Computed properties of Ca2Sn3 (Immm)

Ca2Sn3 was built from Ca2Al3 (Immm) by replacing Al by Sn.

How was it computed?
We optimised the atoms and lattice with plane-wave r2SCAN, keeping the symmetry. For comparison we relaxed it with the hybrid HSE06.

Computing times, on virtual CPUs of a shared AMD EPYC server
Method | k-points | One run
r2SCAN | 10×10×10 | 83 s on 1 CPU
HISS | 8×8×8 | 37 s on 8 CPUs
HSE06 | 8×8×8 | 38 s on 8 CPUs
One run is the wall time to compute the 5-atom cell from scratch, at fixed geometry with those k-points, plus any analysis of its bands, orbitals and charges, which differs between methods.

The cell's proportions changed by 25% as it relaxed. A machine-learned potential finds that this structure, once disturbed, distorts and gains at least 23 meV per atom. The plasma energy is the unscreened one, from the bands' slopes on the Fermi surface, which was sampled on a fine grid of its own, and not on the k-mesh. It is not the plasmon's energy, which is shifted by transitions between bands. Among metals that have been measured, Drude fits to optical data mostly come within 10% of such values for simple and noble metals. They are up to about 40% lower for transition metals and their compounds, and lower still for strongly correlated ones. The mean over directions is a root mean square. The product ρλ of resistivity and mean free path follows from the Fermi surface alone, which was sampled on a fine grid of its own, and not on the k-mesh. It assumes one mean free path λ for all electrons, and gives neither ρ nor λ by itself. The smaller it is, the less resistivity a thin film's or wire's surfaces add. As a guide to real films it is rough: among metals that have been measured, fits to resistivity against thickness match it for some, and are larger for most, at times tenfold. The mean over directions is a harmonic one. HSE06 tends to make a metal's bands too wide and its moments too large, so a GGA is often nearer to measurement.

Where are the atoms?
The crystal is orthorhombic (Immm). Its primitive cell in extended XYZ format, in Å:
5
Lattice="-2.215 3.5063 4.7562 2.215 -3.5063 4.7562 2.215 3.5063 -4.7562" pbc="T T T"
Sn 2.215 0 0
Sn 0 2.048 0
Sn 0 4.964 0
Ca 0 0 2.656
Ca 0 0 6.856

What does the calculation predict?
Method | Formation energy (eV/atom) | Volume per atom (Å³) | Drude plasma energy (mean over directions), in eV | Resistivity times mean free path, ρλ (mean over directions), in 10⁻¹⁶ Ω m²
r2SCAN | −0.542 | 29.55 | 5.75 | 14.6
HSE06 | −0.483 | 29.75 | n/a | n/a

It has no band gap in r2SCAN. It has none in HISS or HSE06 either.

What is known of its stability?
At 0 K, HSE06 finds no imaginary vibration at the zone centre, though the machine-learned potential MACE-MPA-0 finds a vibration that is very soft or unstable.